Relaxed structures: Ta4NbV3C4

One point defect at a time was put into Ta4NbV3C4: C vacancy (next to 3 Nb and 3 Ta); Ta vacancy (site 3 of 4); C interstitial. The perfect cell has 48 atoms. Its lattice was held, and the atoms relaxed.

Ta4NbV3C4 (P3m1), relaxed in r2SCAN:
{"group": "P3m1", "cell": {"a": 3.046, "c": 19.123}, "sites": [["C", "1b", "1/3", "2/3", 0.2538], ["C", "1b", "1/3", "2/3", 0.516], ["C", "1b", "1/3", "2/3", 0.7444], ["C", "1b", "1/3", "2/3", 0.9899], ["Nb", "1a", 0, 0, 0.1864], ["Ta", "1a", 0, 0, 0.4484], ["Ta", "1a", 0, 0, 0.9232], ["Ta", "1c", "2/3", "1/3", 0.0566], ["Ta", "1c", "2/3", "1/3", 0.3198], ["V", "1a", 0, 0, 0.6882], ["V", "1c", "2/3", "1/3", 0.5721], ["V", "1c", "2/3", "1/3", 0.8013]]}

Ta4NbV3C4 (P3m1), relaxed in PBEsol:
{"group": "P3m1", "cell": {"a": 3.029, "c": 19.027}, "sites": [["C", "1c", "2/3", "1/3", 0.0102], ["C", "1c", "2/3", "1/3", 0.2556], ["C", "1c", "2/3", "1/3", 0.4838], ["C", "1c", "2/3", "1/3", 0.7465], ["Nb", "1a", 0, 0, 0.8135], ["Ta", "1a", 0, 0, 0.0768], ["Ta", "1a", 0, 0, 0.5513], ["Ta", "1b", "1/3", "2/3", 0.6804], ["Ta", "1b", "1/3", "2/3", 0.9435], ["V", "1a", 0, 0, 0.3116], ["V", "1b", "1/3", "2/3", 0.1991], ["V", "1b", "1/3", "2/3", 0.4279]]}

Ta4NbV3C4 (P3m1), relaxed in r2SCAN+SOC:
{"group": "P3m1", "cell": {"a": 3.045, "c": 19.112}, "sites": [["C", "1b", "1/3", "2/3", 0.2538], ["C", "1b", "1/3", "2/3", 0.516], ["C", "1b", "1/3", "2/3", 0.7445], ["C", "1b", "1/3", "2/3", 0.9898], ["Nb", "1a", 0, 0, 0.1863], ["Ta", "1a", 0, 0, 0.4484], ["Ta", "1a", 0, 0, 0.9232], ["Ta", "1c", "2/3", "1/3", 0.0565], ["Ta", "1c", "2/3", "1/3", 0.3197], ["V", "1a", 0, 0, 0.6882], ["V", "1c", "2/3", "1/3", 0.5722], ["V", "1c", "2/3", "1/3", 0.8013]]}

A neutral C vacancy (next to 3 Nb and 3 Ta) in Ta4NbV3C4 (P3m1), 48-atom cell, relaxed in r2SCAN:
{"group": "P3m1", "cell": {"a": 6.092, "c": 19.123}, "sites": [["C", "1a", 0, 0, 0.5158], ["C", "1a", 0, 0, 0.7444], ["C", "1a", 0, 0, 0.9898], ["C", "3d", 0.0002, 0.5001, 0.5162], ["C", "3d", 0.5, 0, 0.2539], ["C", "3d", 0.5, 0.0001, 0.7444], ["C", "3d", 0.5003, 0.0005, 0.9898], ["Nb", "1b", "1/3", "2/3", 0.1874], ["Nb", "3d", 0.335, 0.1675, 0.1855], ["Ta", "1b", "1/3", "2/3", 0.4487], ["Ta", "1b", "1/3", "2/3", 0.9233], ["Ta", "1c", "2/3", "1/3", 0.0564], ["Ta", "1c", "2/3", "1/3", 0.3189], ["Ta", "3d", 0.167, 0.3341, 0.0566], ["Ta", "3d", 0.1671, 0.3343, 0.3206], ["Ta", "3d", 0.3334, 0.1667, 0.9231], ["Ta", "3d", 0.3343, 0.1672, 0.4484], ["V", "1b", "1/3", "2/3", 0.688], ["V", "1c", "2/3", "1/3", 0.5722], ["V", "1c", "2/3", "1/3", 0.8014], ["V", "3d", 0.1665, 0.333, 0.8013], ["V", "3d", 0.1667, 0.3334, 0.5723], ["V", "3d", 0.333, 0.1665, 0.6882]]}

A neutral C vacancy (next to 3 Nb and 3 Ta) in Ta4NbV3C4 (P3m1), 48-atom cell, relaxed in PBEsol:
{"group": "P3m1", "cell": {"a": 6.059, "c": 19.027}, "sites": [["C", "1a", 0, 0, 0.516], ["C", "1a", 0, 0, 0.7444], ["C", "1a", 0, 0, 0.9898], ["C", "3d", 0.0005, 0.5003, 0.5164], ["C", "3d", 0.5, 0, 0.2536], ["C", "3d", 0.5, 0, 0.7443], ["C", "3d", 0.5004, 0.0007, 0.9899], ["Nb", "1b", "1/3", "2/3", 0.1876], ["Nb", "3d", 0.3344, 0.1672, 0.1857], ["Ta", "1b", "1/3", "2/3", 0.4487], ["Ta", "1b", "1/3", "2/3", 0.9234], ["Ta", "1c", "2/3", "1/3", 0.0566], ["Ta", "1c", "2/3", "1/3", 0.3187], ["Ta", "3d", 0.1667, 0.3335, 0.3204], ["Ta", "3d", 0.167, 0.334, 0.0566], ["Ta", "3d", 0.3334, 0.1667, 0.9231], ["Ta", "3d", 0.3341, 0.1671, 0.4486], ["V", "1b", "1/3", "2/3", 0.6882], ["V", "1c", "2/3", "1/3", 0.572], ["V", "1c", "2/3", "1/3", 0.8009], ["V", "3d", 0.1666, 0.3331, 0.8009], ["V", "3d", 0.1667, 0.3334, 0.5722], ["V", "3d", 0.333, 0.1665, 0.6883]]}

A neutral C vacancy (next to 3 Nb and 3 Ta) in Ta4NbV3C4 (P3m1), 48-atom cell, relaxed in r2SCAN+SOC:
{"group": "P3m1", "cell": {"a": 6.091, "c": 19.112}, "sites": [["C", "1a", 0, 0, 0.5157], ["C", "1a", 0, 0, 0.7445], ["C", "1a", 0, 0, 0.9899], ["C", "3d", 0.0003, 0.5001, 0.5161], ["C", "3d", 0.5, 0.0001, 0.2539], ["C", "3d", 0.5001, 0.0001, 0.7445], ["C", "3d", 0.5003, 0.0006, 0.9898], ["Nb", "1b", "1/3", "2/3", 0.1874], ["Nb", "3d", 0.3346, 0.1673, 0.1855], ["Ta", "1b", "1/3", "2/3", 0.4484], ["Ta", "1b", "1/3", "2/3", 0.9233], ["Ta", "1c", "2/3", "1/3", 0.0566], ["Ta", "1c", "2/3", "1/3", 0.3189], ["Ta", "3d", 0.167, 0.334, 0.0565], ["Ta", "3d", 0.1671, 0.3342, 0.3205], ["Ta", "3d", 0.3334, 0.1667, 0.9232], ["Ta", "3d", 0.3342, 0.1671, 0.4483], ["V", "1b", "1/3", "2/3", 0.688], ["V", "1c", "2/3", "1/3", 0.5722], ["V", "1c", "2/3", "1/3", 0.8015], ["V", "3d", 0.1665, 0.3331, 0.8013], ["V", "3d", 0.1667, 0.3333, 0.5722], ["V", "3d", 0.3331, 0.1666, 0.6882]]}

A neutral Ta vacancy (site 3 of 4) in Ta4NbV3C4 (P3m1), 48-atom cell, relaxed in r2SCAN:
{"group": "P3m1", "cell": {"a": 6.092, "c": 19.123}, "sites": [["C", "1c", "2/3", "1/3", 0.2558], ["C", "1c", "2/3", "1/3", 0.5143], ["C", "1c", "2/3", "1/3", 0.744], ["C", "1c", "2/3", "1/3", 0.99], ["C", "3d", 0.1666, 0.3333, 0.99], ["C", "3d", 0.1668, 0.3336, 0.7439], ["C", "3d", 0.1673, 0.3345, 0.254], ["C", "3d", 0.1713, 0.3425, 0.5168], ["Nb", "1a", 0, 0, 0.1862], ["Nb", "3d", 0.5002, 0.0004, 0.1873], ["Ta", "1a", 0, 0, 0.9233], ["Ta", "1b", "1/3", "2/3", 0.0569], ["Ta", "1b", "1/3", "2/3", 0.3215], ["Ta", "3d", 0.0043, 0.5021, 0.4489], ["Ta", "3d", 0.3279, 0.1639, 0.3206], ["Ta", "3d", 0.3336, 0.1668, 0.0568], ["Ta", "3d", 0.5, 0.0001, 0.9233], ["V", "1a", 0, 0, 0.6878], ["V", "1b", "1/3", "2/3", 0.5762], ["V", "1b", "1/3", "2/3", 0.801], ["V", "3d", 0.0016, 0.5008, 0.6875], ["V", "3d", 0.3239, 0.1619, 0.5681], ["V", "3d", 0.3333, 0.1667, 0.8009]]}

A neutral Ta vacancy (site 3 of 4) in Ta4NbV3C4 (P3m1), 48-atom cell, relaxed in PBEsol:
{"group": "P3m1", "cell": {"a": 6.059, "c": 19.027}, "sites": [["C", "1c", "2/3", "1/3", 0.2556], ["C", "1c", "2/3", "1/3", 0.5148], ["C", "1c", "2/3", "1/3", 0.7439], ["C", "1c", "2/3", "1/3", 0.9899], ["C", "3d", 0.1666, 0.3332, 0.9899], ["C", "3d", 0.1669, 0.3337, 0.7438], ["C", "3d", 0.167, 0.334, 0.2539], ["C", "3d", 0.1707, 0.3415, 0.5168], ["Nb", "1a", 0, 0, 0.1866], ["Nb", "3d", 0.5003, 0.0006, 0.1876], ["Ta", "1a", 0, 0, 0.9233], ["Ta", "1b", "1/3", "2/3", 0.0567], ["Ta", "1b", "1/3", "2/3", 0.321], ["Ta", "3d", 0.0046, 0.5023, 0.4494], ["Ta", "3d", 0.3287, 0.1643, 0.3205], ["Ta", "3d", 0.3335, 0.1668, 0.0567], ["Ta", "3d", 0.5, 0, 0.9231], ["V", "1a", 0, 0, 0.6883], ["V", "1b", "1/3", "2/3", 0.5764], ["V", "1b", "1/3", "2/3", 0.8002], ["V", "3d", 0.0016, 0.5008, 0.6877], ["V", "3d", 0.3243, 0.1621, 0.5685], ["V", "3d", 0.3333, 0.1666, 0.8003]]}

A neutral Ta vacancy (site 3 of 4) in Ta4NbV3C4 (P3m1), 48-atom cell, relaxed in r2SCAN+SOC:
{"group": "P3m1", "cell": {"a": 6.091, "c": 19.112}, "sites": [["C", "1c", "2/3", "1/3", 0.2559], ["C", "1c", "2/3", "1/3", 0.5143], ["C", "1c", "2/3", "1/3", 0.744], ["C", "1c", "2/3", "1/3", 0.99], ["C", "3d", 0.1666, 0.3333, 0.99], ["C", "3d", 0.1667, 0.3335, 0.7439], ["C", "3d", 0.1671, 0.3342, 0.254], ["C", "3d", 0.1713, 0.3426, 0.5168], ["Nb", "1a", 0, 0, 0.1862], ["Nb", "3d", 0.5002, 0.0004, 0.1874], ["Ta", "1a", 0, 0, 0.9234], ["Ta", "1b", "1/3", "2/3", 0.0567], ["Ta", "1b", "1/3", "2/3", 0.3215], ["Ta", "3d", 0.0042, 0.5021, 0.4489], ["Ta", "3d", 0.3286, 0.1643, 0.3204], ["Ta", "3d", 0.3335, 0.1667, 0.0568], ["Ta", "3d", 0.5, 0, 0.9234], ["V", "1a", 0, 0, 0.6877], ["V", "1b", "1/3", "2/3", 0.5762], ["V", "1b", "1/3", "2/3", 0.8009], ["V", "3d", 0.0015, 0.5007, 0.6875], ["V", "3d", 0.3238, 0.1619, 0.5681], ["V", "3d", 0.3332, 0.1666, 0.8009]]}

A neutral C interstitial in Ta4NbV3C4 (P3m1), 48-atom cell, relaxed in r2SCAN:
{"group": "P3m1", "cell": {"a": 6.092, "c": 19.123}, "sites": [["C", "1a", 0, 0, 0.2532], ["C", "1a", 0, 0, 0.5144], ["C", "1a", 0, 0, 0.7337], ["C", "1a", 0, 0, 0.8556], ["C", "1a", 0, 0, 0.9951], ["C", "3d", 0.0001, 0.5, 0.2533], ["C", "3d", 0.0021, 0.5011, 0.9903], ["C", "3d", 0.5001, 0.0002, 0.5142], ["C", "3d", 0.5019, 0.0037, 0.7425], ["Nb", "1b", "1/3", "2/3", 0.1858], ["Nb", "3d", 0.3337, 0.1669, 0.1861], ["Ta", "1b", "1/3", "2/3", 0.4471], ["Ta", "1b", "1/3", "2/3", 0.9226], ["Ta", "1c", "2/3", "1/3", 0.0556], ["Ta", "1c", "2/3", "1/3", 0.3193], ["Ta", "3d", 0.1665, 0.333, 0.319], ["Ta", "3d", 0.1677, 0.3354, 0.0573], ["Ta", "3d", 0.3292, 0.1646, 0.9242], ["Ta", "3d", 0.333, 0.1665, 0.4469], ["V", "1b", "1/3", "2/3", 0.687], ["V", "1c", "2/3", "1/3", 0.5695], ["V", "1c", "2/3", "1/3", 0.8008], ["V", "3d", 0.1632, 0.3264, 0.7977], ["V", "3d", 0.1673, 0.3346, 0.5703], ["V", "3d", 0.3364, 0.1682, 0.6854]]}

A neutral C interstitial in Ta4NbV3C4 (P3m1), 48-atom cell, relaxed in PBEsol:
{"group": "P3m1", "cell": {"a": 6.059, "c": 19.027}, "sites": [["C", "1a", 0, 0, 0.253], ["C", "1a", 0, 0, 0.5148], ["C", "1a", 0, 0, 0.7341], ["C", "1a", 0, 0, 0.8555], ["C", "1a", 0, 0, 0.9946], ["C", "3d", 0, 0.5, 0.2531], ["C", "3d", 0.0025, 0.5013, 0.9901], ["C", "3d", 0.5, 0.0001, 0.5145], ["C", "3d", 0.5017, 0.0035, 0.7424], ["Nb", "1b", "1/3", "2/3", 0.186], ["Nb", "3d", 0.3335, 0.1668, 0.1863], ["Ta", "1b", "1/3", "2/3", 0.4475], ["Ta", "1b", "1/3", "2/3", 0.9224], ["Ta", "1c", "2/3", "1/3", 0.0552], ["Ta", "1c", "2/3", "1/3", 0.319], ["Ta", "3d", 0.1666, 0.3331, 0.3189], ["Ta", "3d", 0.1678, 0.3355, 0.0571], ["Ta", "3d", 0.3294, 0.1647, 0.9242], ["Ta", "3d", 0.333, 0.1665, 0.4474], ["V", "1b", "1/3", "2/3", 0.6874], ["V", "1c", "2/3", "1/3", 0.5696], ["V", "1c", "2/3", "1/3", 0.8003], ["V", "3d", 0.1631, 0.3263, 0.7973], ["V", "3d", 0.1672, 0.3344, 0.5703], ["V", "3d", 0.3371, 0.1686, 0.6855]]}

A neutral C interstitial in Ta4NbV3C4 (P3m1), 48-atom cell, relaxed in r2SCAN+SOC:
{"group": "P3m1", "cell": {"a": 6.091, "c": 19.112}, "sites": [["C", "1a", 0, 0, 0.2531], ["C", "1a", 0, 0, 0.5145], ["C", "1a", 0, 0, 0.7338], ["C", "1a", 0, 0, 0.8556], ["C", "1a", 0, 0, 0.9951], ["C", "3d", 0.0002, 0.5001, 0.2533], ["C", "3d", 0.0021, 0.501, 0.9903], ["C", "3d", 0.5002, 0.0003, 0.5141], ["C", "3d", 0.5019, 0.0038, 0.7425], ["Nb", "1b", "1/3", "2/3", 0.186], ["Nb", "3d", 0.3338, 0.1669, 0.186], ["Ta", "1b", "1/3", "2/3", 0.447], ["Ta", "1b", "1/3", "2/3", 0.9227], ["Ta", "1c", "2/3", "1/3", 0.0557], ["Ta", "1c", "2/3", "1/3", 0.3192], ["Ta", "3d", 0.1665, 0.3329, 0.319], ["Ta", "3d", 0.1677, 0.3353, 0.0573], ["Ta", "3d", 0.3293, 0.1646, 0.9242], ["Ta", "3d", 0.3329, 0.1664, 0.4468], ["V", "1b", "1/3", "2/3", 0.687], ["V", "1c", "2/3", "1/3", 0.5693], ["V", "1c", "2/3", "1/3", 0.8009], ["V", "3d", 0.1632, 0.3263, 0.7978], ["V", "3d", 0.1675, 0.335, 0.5703], ["V", "3d", 0.3366, 0.1683, 0.6854]]}
